Relaxed structures: Ti4Ta4Se3S

In Ti4Ta4Se3S, every Ti atom was replaced by Zr or Hf. Each began in the structure of Ti4Ta4Se3S, and the atoms and the lattice relaxed within its symmetry.

Ti4Ta4Se3S (I4mm), relaxed in vdW-DF3-opt2 (Quantum ESPRESSO):
{"group": "I4mm", "cell": {"a": 4.706, "c": 19.369}, "sites": [["S", "2a", 0, 0, 0.0774], ["Se", "2a", 0, 0, 0.5665], ["Se", "4b", 0, 0.5, 0.4317], ["Ta", "2a", 0, 0, 0.2107], ["Ta", "2a", 0, 0, 0.7098], ["Ta", "4b", 0, 0.5, 0.2889], ["Ti", "2a", 0, 0, 0.3763], ["Ti", "2a", 0, 0, 0.8766], ["Ti", "4b", 0, 0.5, 0.1207]]}

Ti4Ta4Se3S (I4mm), relaxed in HSE06+D3(BJ) (our DFT code):
{"group": "I4mm", "cell": {"a": 4.649, "c": 18.392}, "sites": [["S", "2a", 0, 0, 0.0707], ["Se", "2a", 0, 0, 0.561], ["Se", "4b", 0, 0.5, 0.4384], ["Ta", "2a", 0, 0, 0.2085], ["Ta", "2a", 0, 0, 0.7079], ["Ta", "4b", 0, 0.5, 0.291], ["Ti", "2a", 0, 0, 0.3825], ["Ti", "2a", 0, 0, 0.8826], ["Ti", "4b", 0, 0.5, 0.1139]]}

Zr4Ta4Se3S (I4mm), relaxed in rVV10 (our DFT code):
{"group": "I4mm", "cell": {"a": 5.015, "c": 19.49}, "sites": [["S", "2a", 0, 0, 0.0768], ["Se", "2a", 0, 0, 0.5631], ["Se", "4b", 0, 0.5, 0.4357], ["Ta", "2a", 0, 0, 0.2135], ["Ta", "2a", 0, 0, 0.7123], ["Ta", "4b", 0, 0.5, 0.2858], ["Zr", "2a", 0, 0, 0.3785], ["Zr", "2a", 0, 0, 0.8786], ["Zr", "4b", 0, 0.5, 0.1171]]}

Zr4Ta4Se3S (I4mm), relaxed in vdW-DF3-opt2 (Quantum ESPRESSO):
{"group": "I4mm", "cell": {"a": 4.968, "c": 18.841}, "sites": [["S", "2a", 0, 0, 0.0735], ["Se", "2a", 0, 0, 0.561], ["Se", "4b", 0, 0.5, 0.4385], ["Ta", "2a", 0, 0, 0.213], ["Ta", "2a", 0, 0, 0.712], ["Ta", "4b", 0, 0.5, 0.2862], ["Zr", "2a", 0, 0, 0.382], ["Zr", "2a", 0, 0, 0.8817], ["Zr", "4b", 0, 0.5, 0.1137]]}

Zr4Ta4Se3S (I4mm), relaxed in HSE06+D3(BJ) (our DFT code):
{"group": "I4mm", "cell": {"a": 4.91, "c": 18.271}, "sites": [["S", "2a", 0, 0, 0.0701], ["Se", "2a", 0, 0, 0.5585], ["Se", "4b", 0, 0.5, 0.4411], ["Ta", "2a", 0, 0, 0.2118], ["Ta", "2a", 0, 0, 0.711], ["Ta", "4b", 0, 0.5, 0.2874], ["Zr", "2a", 0, 0, 0.3854], ["Zr", "2a", 0, 0, 0.885], ["Zr", "4b", 0, 0.5, 0.1106]]}

Hf4Ta4Se3S (I4mm), relaxed in rVV10 (our DFT code) (doubtful: two programs disagree under rVV10):
{"group": "I4mm", "cell": {"a": 4.958, "c": 19.768}, "sites": [["Hf", "2a", 0, 0, 0.3752], ["Hf", "2a", 0, 0, 0.8754], ["Hf", "4b", 0, 0.5, 0.1213], ["S", "2a", 0, 0, 0.0772], ["Se", "2a", 0, 0, 0.564], ["Se", "4b", 0, 0.5, 0.4341], ["Ta", "2a", 0, 0, 0.2132], ["Ta", "2a", 0, 0, 0.712], ["Ta", "4b", 0, 0.5, 0.2862]]}

Hf4Ta4Se3S (I4mm), relaxed in vdW-DF3-opt2 (Quantum ESPRESSO):
{"group": "I4mm", "cell": {"a": 4.917, "c": 18.996}, "sites": [["Hf", "2a", 0, 0, 0.3789], ["Hf", "2a", 0, 0, 0.8788], ["Hf", "4b", 0, 0.5, 0.1171], ["S", "2a", 0, 0, 0.0736], ["Se", "2a", 0, 0, 0.5617], ["Se", "4b", 0, 0.5, 0.4376], ["Ta", "2a", 0, 0, 0.2128], ["Ta", "2a", 0, 0, 0.7119], ["Ta", "4b", 0, 0.5, 0.2865]]}

Hf4Ta4Se3S (I4mm), relaxed in HSE06+D3(BJ) (our DFT code):
{"group": "I4mm", "cell": {"a": 4.874, "c": 18.364}, "sites": [["Hf", "2a", 0, 0, 0.3829], ["Hf", "2a", 0, 0, 0.8826], ["Hf", "4b", 0, 0.5, 0.113], ["S", "2a", 0, 0, 0.07], ["Se", "2a", 0, 0, 0.5587], ["Se", "4b", 0, 0.5, 0.441], ["Ta", "2a", 0, 0, 0.2117], ["Ta", "2a", 0, 0, 0.7109], ["Ta", "4b", 0, 0.5, 0.2875]]}

Zr4Ta4Se3S (I4mm), held on the lattice of Ti4Ta4Se3S, relaxed in r2SCAN+D3(BJ) (our DFT code):
{"group": "I4mm", "cell": {"a": 4.706, "c": 19.328}, "sites": [["S", "2a", 0, 0, 0.0709], ["Se", "2a", 0, 0, 0.5581], ["Se", "4b", 0, 0.5, 0.4408], ["Ta", "2a", 0, 0, 0.211], ["Ta", "2a", 0, 0, 0.7105], ["Ta", "4b", 0, 0.5, 0.2877], ["Zr", "2a", 0, 0, 0.3807], ["Zr", "2a", 0, 0, 0.8808], ["Zr", "4b", 0, 0.5, 0.1155]]}

Zr4Ta4Se3S (I4mm), held on the lattice of Ti4Ta4Se3S, relaxed in rVV10 (our DFT code):
{"group": "I4mm", "cell": {"a": 4.758, "c": 19.923}, "sites": [["S", "2a", 0, 0, 0.0724], ["Se", "2a", 0, 0, 0.5585], ["Se", "4b", 0, 0.5, 0.4397], ["Ta", "2a", 0, 0, 0.2114], ["Ta", "2a", 0, 0, 0.7108], ["Ta", "4b", 0, 0.5, 0.2872], ["Zr", "2a", 0, 0, 0.3784], ["Zr", "2a", 0, 0, 0.8787], ["Zr", "4b", 0, 0.5, 0.118]]}

Zr4Ta4Se3S (I4mm), held on the lattice of Ti4Ta4Se3S, relaxed in vdW-DF3-opt2 (Quantum ESPRESSO):
{"group": "I4mm", "cell": {"a": 4.706, "c": 19.367}, "sites": [["S", "2a", 0, 0, 0.0694], ["Se", "2a", 0, 0, 0.5569], ["Se", "4b", 0, 0.5, 0.4422], ["Ta", "2a", 0, 0, 0.2109], ["Ta", "2a", 0, 0, 0.7105], ["Ta", "4b", 0, 0.5, 0.2876], ["Zr", "2a", 0, 0, 0.3808], ["Zr", "2a", 0, 0, 0.8809], ["Zr", "4b", 0, 0.5, 0.1155]]}

Zr4Ta4Se3S (I4mm), held on the lattice of Ti4Ta4Se3S, relaxed in HSE06+D3(BJ) (our DFT code):
{"group": "I4mm", "cell": {"a": 4.649, "c": 18.392}, "sites": [["S", "2a", 0, 0, 0.0655], ["Se", "2a", 0, 0, 0.5539], ["Se", "4b", 0, 0.5, 0.4457], ["Ta", "2a", 0, 0, 0.2096], ["Ta", "2a", 0, 0, 0.7094], ["Ta", "4b", 0, 0.5, 0.289], ["Zr", "2a", 0, 0, 0.385], ["Zr", "2a", 0, 0, 0.8849], ["Zr", "4b", 0, 0.5, 0.111]]}
